Relaxed structures: Sb4S3Se3

In Sb4S3Se3, a fraction x of the Se atoms was replaced by Te. Every composition used one cell of 20 atoms with 6 of these sites, and the atoms and the lattice relaxed.

Sb8S6TeSe5 (Pm), relaxed in PBE+D3(BJ) (VASP):
{"group": "Pm", "cell": {"a": 11.178, "b": 3.936, "c": 11.535, "beta": 90.12}, "sites": [["S", "1a", 0.3757, 0, 0.4522], ["S", "1a", 0.4521, 0, 0.1312], ["S", "1a", 0.6854, 0, 0.296], ["S", "1b", 0.3157, 0.5, 0.7049], ["S", "1b", 0.55, 0.5, 0.8835], ["S", "1b", 0.6247, 0.5, 0.5498], ["Sb", "1a", 0.0456, 0, 0.153], ["Sb", "1a", 0.469, 0, 0.649], ["Sb", "1a", 0.6637, 0, 0.9836], ["Sb", "1a", 0.8205, 0, 0.4761], ["Sb", "1b", 0.1819, 0.5, 0.5235], ["Sb", "1b", 0.3446, 0.5, 0.0274], ["Sb", "1b", 0.533, 0.5, 0.3521], ["Sb", "1b", 0.9453, 0.5, 0.8403], ["Se", "1a", 0.0568, 0, 0.6273], ["Se", "1a", 0.7812, 0, 0.7771], ["Se", "1b", 0.2054, 0.5, 0.224], ["Se", "1b", 0.8645, 0.5, 0.0553], ["Se", "1b", 0.9409, 0.5, 0.3688], ["Te", "1a", 0.1439, 0, 0.925]]}

Sb4S3Te2Se (Pm), relaxed in r2SCAN+D3(BJ) (VASP):
{"group": "Pm", "cell": {"a": 11.544, "b": 3.999, "c": 12.256, "beta": 91.56}, "sites": [["S", "1a", 0.3718, 0, 0.4614], ["S", "1a", 0.4624, 0, 0.1198], ["S", "1a", 0.6621, 0, 0.3136], ["S", "1b", 0.3223, 0.5, 0.6998], ["S", "1b", 0.5522, 0.5, 0.8904], ["S", "1b", 0.6117, 0.5, 0.5505], ["Sb", "1a", 0.0495, 0, 0.1358], ["Sb", "1a", 0.4666, 0, 0.6437], ["Sb", "1a", 0.6654, 0, 0.9758], ["Sb", "1a", 0.8069, 0, 0.4694], ["Sb", "1b", 0.1796, 0.5, 0.5393], ["Sb", "1b", 0.3556, 0.5, 0.0301], ["Sb", "1b", 0.5177, 0.5, 0.3683], ["Sb", "1b", 0.9562, 0.5, 0.8452], ["Se", "1a", 0.0632, 0, 0.6299], ["Se", "1b", 0.8748, 0.5, 0.0408], ["Te", "1a", 0.1504, 0, 0.9293], ["Te", "1a", 0.7823, 0, 0.7704], ["Te", "1b", 0.2146, 0.5, 0.2253], ["Te", "1b", 0.9345, 0.5, 0.3611]]}

Sb4S3Te2Se (Pm), relaxed in PBE+D3(BJ) (VASP):
{"group": "Pm", "cell": {"a": 11.329, "b": 3.994, "c": 11.921, "beta": 91.32}, "sites": [["S", "1a", 0.3687, 0, 0.4591], ["S", "1a", 0.462, 0, 0.1226], ["S", "1a", 0.6676, 0, 0.3067], ["S", "1b", 0.3192, 0.5, 0.706], ["S", "1b", 0.5537, 0.5, 0.8875], ["S", "1b", 0.6165, 0.5, 0.5511], ["Sb", "1a", 0.0486, 0, 0.141], ["Sb", "1a", 0.4657, 0, 0.6488], ["Sb", "1a", 0.6656, 0, 0.9844], ["Sb", "1a", 0.807, 0, 0.4769], ["Sb", "1b", 0.1785, 0.5, 0.532], ["Sb", "1b", 0.3539, 0.5, 0.0235], ["Sb", "1b", 0.5199, 0.5, 0.3613], ["Sb", "1b", 0.9558, 0.5, 0.8404], ["Se", "1a", 0.0576, 0, 0.6292], ["Se", "1b", 0.8717, 0.5, 0.0455], ["Te", "1a", 0.1537, 0, 0.9256], ["Te", "1a", 0.7785, 0, 0.7663], ["Te", "1b", 0.218, 0.5, 0.2316], ["Te", "1b", 0.9379, 0.5, 0.3604]]}

Sb8S6Te5Se (Pm), relaxed in PBE+D3(BJ) (VASP):
{"group": "Pm", "cell": {"a": 11.38, "b": 4.015, "c": 12.069, "beta": 92.02}, "sites": [["S", "1a", 0.374, 0, 0.455], ["S", "1a", 0.4584, 0, 0.1221], ["S", "1a", 0.669, 0, 0.3042], ["S", "1b", 0.3287, 0.5, 0.6977], ["S", "1b", 0.5487, 0.5, 0.8915], ["S", "1b", 0.6219, 0.5, 0.5459], ["Sb", "1a", 0.0461, 0, 0.1445], ["Sb", "1a", 0.4731, 0, 0.6422], ["Sb", "1a", 0.6609, 0, 0.9863], ["Sb", "1a", 0.8101, 0, 0.4752], ["Sb", "1b", 0.1896, 0.5, 0.5246], ["Sb", "1b", 0.3503, 0.5, 0.0249], ["Sb", "1b", 0.5249, 0.5, 0.3578], ["Sb", "1b", 0.9478, 0.5, 0.8496], ["Se", "1b", 0.8667, 0.5, 0.0518], ["Te", "1a", 0.0567, 0, 0.6359], ["Te", "1a", 0.1462, 0, 0.9304], ["Te", "1a", 0.7723, 0, 0.771], ["Te", "1b", 0.2172, 0.5, 0.2305], ["Te", "1b", 0.9373, 0.5, 0.359]]}

Sb4S3Te3 (P21/m), relaxed in PBE+D3(BJ) (VASP):
{"group": "P2_1/m", "cell": {"a": 11.403, "b": 4.031, "c": 12.163, "beta": 91.48}, "sites": [["S", "2e", 0.3284, 0.75, 0.6949], ["S", "2e", 0.3769, 0.25, 0.4547], ["S", "2e", 0.4599, 0.25, 0.1179], ["Sb", "2e", 0.0556, 0.25, 0.1499], ["Sb", "2e", 0.1901, 0.75, 0.5249], ["Sb", "2e", 0.3494, 0.75, 0.0231], ["Sb", "2e", 0.4725, 0.25, 0.6408], ["Te", "2e", 0.0587, 0.25, 0.6368], ["Te", "2e", 0.1453, 0.25, 0.9324], ["Te", "2e", 0.2258, 0.75, 0.2334]]}
